Mg2Zn4S5Te (Cm)

Mg2Zn4S5Te was built from Mg2Zn4Se5Te (Cm; itself made from ZnSe by substitution) by replacing Se by S.

r2SCAN: meta-GGA DFT (VASP), gave the structure
HSE06: hybrid DFT (VASP), at the r2SCAN geometry
PBEsol: plane-wave DFT (VASP), relaxed for itself

Computing times, on virtual CPUs of a shared Intel Xeon server
Method | k-points | One run
r2SCAN (VASP) | 6×4×6 | not given
r2SCAN (GPAW) | 6×4×6 | 12 min on 8 CPUs
PBEsol (VASP) | 6×4×6 | not given
SCAN (GPAW) | 6×4×6 | 11 min on 8 CPUs
OFR2 (VASP) | 6×4×6 | not given
r2SCANh (VASP) | 3×2×3 | not given
HSE06 (VASP) | 3×2×3 | not given
One run is the wall time to compute the 12-atom cell from scratch, at fixed geometry with those k-points, plus any analysis of its bands, orbitals and charges, which differs between methods.

Spin-orbit coupling is left out of the properties listed below, though the crystal holds Te. The formation energy's elemental references include the S8 molecule.

data_Mg2Zn4S5Te
_symmetry_space_group_name_H-M 'Cm'
_symmetry_Int_Tables_number 8
_cell_length_a 20.588
_cell_length_b 3.972
_cell_length_c 6.837
_cell_angle_alpha 90
_cell_angle_beta 109.36
_cell_angle_gamma 90
loop_
_atom_site_label
_atom_site_fract_x
_atom_site_fract_y
_atom_site_fract_z
Mg1 0.9979 0 0
Mg2 0.1615 0 0.8576
Zn1 0.4998 0 0.494
Zn2 0.661 0 0.3063
Zn3 0.8347 0 0.1728
Zn4 0.3438 0 0.6736
S1 0.0359 0 0.6953
S2 0.5409 0 0.209
S3 0.7119 0 0.0501
S4 0.8737 0 0.8787
S5 0.3779 0 0.3725
Te1 0.2108 0 0.5401

Band gap (eV): r2SCAN gives 1.52, HSE06 gives 2.06, PBEsol gives 0.95
Formation energy (eV/atom): r2SCAN gives −1.074, PBEsol gives −0.885
Volume per atom (Å³): r2SCAN gives 21.98, PBEsol gives 21.68
Harmonic-mean electron mass (m_e): r2SCAN gives 0.211, PBEsol gives 0.177
Harmonic-mean hole mass (m_e): r2SCAN gives 0.40, PBEsol gives 0.37

In r2SCAN the gap is direct; the valence edge is mainly Te p; the conduction edge is mainly Zn s and S s.

At 0 K, the machine-learned potential MACE-MPA-0 finds no imaginary vibration in a supercell of 48 atoms.